Magnetic moments of SrTi2Cr2O9 (Pmmn)

The starting structure is that of BaTi4O9 (Pmmn), with the Ti on one of its sites replaced by Cr, and Ba replaced by Sr.

Method
VASP relaxed the atoms and the lattice in PBE+U, with PBE PAW potentials (O, Ti_pv, Cr_pv, Sr_sv), a 520 eV cutoff, Gaussian smearing of 0.05 eV, U = 3.7 eV on Cr d and 6×2×4 k-points along the computed cell's own vectors. r2SCAN was run once at that geometry, with no U, from the same starting spins. Its potential for Cr has the 3p shell in the core. The spins are collinear and spin–orbit coupling is left out, so no moment has an orbital part. An atom's moment is the part within a sphere round it, so the atoms' moments needn't add up to the cell's. In a test, such moments on V to Ni lay typically 0.2 to 0.4 μB from measured ordered moments. In a test, a search of spin orders like the one below ended with antiparallel spins for three in four known antiferromagnets, and with parallel ones for seven in eight ferromagnets.

Computing times, on virtual CPUs of a shared server
Method | k-points | Work | Runs | Total CPU time
PBE+U (VASP) | 6×2×4 | 1 cell of 28 atoms, relaxed | 6 | 6.4 h
r2SCAN (VASP) | 6×2×4 | 1 cell of 28 atoms, fixed geometry | 1 | 2.9 h
A total includes any relaxation, mostly from another method's geometry, and further runs for band edges, spin states, other properties or references, whose cells and meshes can differ.

The PBE+U formation energy is against the pure elements, each relaxed by the same method but with no U on Cr. It includes the fitted corrections of Wang et al. (2021) that the Materials Project uses: −0.687 eV for each O and −1.999 eV for each Cr. In a test on known compounds, such values lay typically 0.05 eV per atom from measured enthalpies, and over 0.18 in one case of ten. It doesn't show whether the crystal is stable against other compounds.

Structure
The crystal is orthorhombic, Pmmn (No. 59, origin choice 1), with a = 3.893 Å, b = 14.324 Å, c = 6.269 Å. These and the sites are of the conventional cell, and the computed one has 28 atoms.

Element | Site | Position | Spin moment in PBE+U (μB) | Spin moment in r2SCAN (μB)
O | 2a | 0, 0, 0.3460 | −0.02 | −0.02
O | 4e | 0, 0.1611, 0.5711 | −0.08 | −0.08
O | 4e | 0, 0.0979, 0.9682 | −0.03 | −0.02
O | 4e | 0, 0.2627, 0.1418 | −0.02 | 0.01
O | 4e | 0, 0.3445, 0.7437 | −0.06 | −0.07
Ti | 4e | 0, 0.1263, 0.2823 | 0.05 | 0.07
Cr | 4e | 0, 0.2156, 0.8281 | 2.13 | 2.06
Sr | 2b | 0, 1/2, 0.1680 | 0.00 | 0.00

Results
Property | Method and value
Net spin moment of the 28-atom cell | PBE+U gives 8.00 μB, r2SCAN gives 8.00 μB
Formation energy | PBE+U gives −2.825 eV/atom
Volume | PBE+U gives 12.48 Å³ per atom

In PBE+U the state given has parallel spins, and a gap at the computed k-points. Its spins started with sizes of 0.6 μB on Ti and 4 μB on Cr. The crystal was first relaxed from a start with parallel spins, and two other patterns of signs were then tried at that geometry. The first state is the one given. The nearest other had antiparallel spins that cancel, and lay within 1 meV per atom of Cr of it, above or below. So small a difference leaves the true order open. The relaxation kept the symmetry of the atoms and their starting spins. Any distortions of under 0.02 Å were then averaged out.